Orthorhombic Sr2LaMn3O7 from first principles

The starting structure is that of Ba2LaCu3O7 (Pmmm), with Cu replaced by Mn, and Ba replaced by Sr.

Method
VASP relaxed the atoms and the lattice in PBE+U, with PBE PAW potentials (O, Mn_pv, Sr_sv, La), a 520 eV cutoff, Gaussian smearing of 0.05 eV, U = 3.9 eV on Mn d and 6×6×2 k-points along the computed cell's own vectors. r2SCAN was run once at that geometry, with no U, from the same starting spins. The spins are collinear and spin–orbit coupling is left out, so no moment has an orbital part. An atom's moment is the part within a sphere round it, so the atoms' moments needn't add up to the cell's. In a test, such moments on V to Ni lay typically 0.2 to 0.4 μB from measured ordered moments. In a test, a search of spin orders like the one below ended with antiparallel spins for three in four known antiferromagnets, and with parallel ones for seven in eight ferromagnets.

Computing times, on virtual CPUs of a shared Intel Xeon server
Method | k-points | Work | Runs | Total CPU time
PBE+U (VASP) | 6×6×2 | 1 cell of 13 atoms, relaxed | 9 | 7.7 h
r2SCAN (VASP) | 6×6×2 | 1 cell of 13 atoms, fixed geometry | 1 | 59 min
A total includes any relaxation, mostly from another method's geometry, and further runs for band edges, spin states, other properties or references, whose cells and meshes can differ.

A machine-learned potential finds that the relaxed structure, once disturbed, distorts and gains about 32 meV per atom or more. In a metal, r2SCAN tends to overstate moments. The PBE+U formation energy is against the pure elements, each relaxed by the same method but with no U on Mn. It includes the fitted corrections of Wang et al. (2021) that the Materials Project uses: −0.687 eV for each O and −1.668 eV for each Mn. In a test on known compounds, such values lay typically 0.05 eV per atom from measured enthalpies, and over 0.18 in one case of ten. It doesn't show whether the crystal is stable against other compounds.

Structure
The crystal is orthorhombic, Pmmm (No. 47), with a = 3.869 Å, b = 4.109 Å, c = 11.855 Å. These and the sites are of the conventional cell, and the computed one has 13 atoms.

Element | Site | Position | Spin moment in PBE+U (μB) | Spin moment in r2SCAN (μB)
O | 2t | 1/2, 1/2, 0.1641 | 0.04 | 0.09
O | 1b | 1/2, 0, 0 | −0.02 | 0.00
O | 2s | 1/2, 0, 0.3622 | 0.00 | 0.04
O | 2r | 0, 1/2, 0.3747 | 0.01 | 0.06
Mn | 2t | 1/2, 1/2, 0.3368 | 4.29 | 4.12
Mn | 1f | 1/2, 1/2, 0 | 4.11 | 3.68
Sr | 2q | 0, 0, 0.1760 | 0.00 | −0.01
La | 1c | 0, 0, 1/2 | 0.03 | 0.02

Results
Net spin moment of the 13-atom cell: PBE+U gives 13.38 μB, r2SCAN gives 12.86 μB
Formation energy: PBE+U gives −2.651 eV/atom
Volume: PBE+U gives 14.50 Å³ per atom

In PBE+U the state given has parallel spins, and no gap or one of under 0.1 eV. Its spins started with sizes of 5 μB on Mn. The crystal was first relaxed from a start with parallel spins, and two other patterns of signs were then tried at that geometry. The first state is the one given. The nearest other had antiparallel spins that cancel, and lay 6 meV per atom of Mn above it. So small a difference leaves the true order open. The relaxation kept the symmetry of the atoms and their starting spins. Any distortions of under 0.02 Å were then averaged out. r2SCAN reached another spin state than PBE+U did.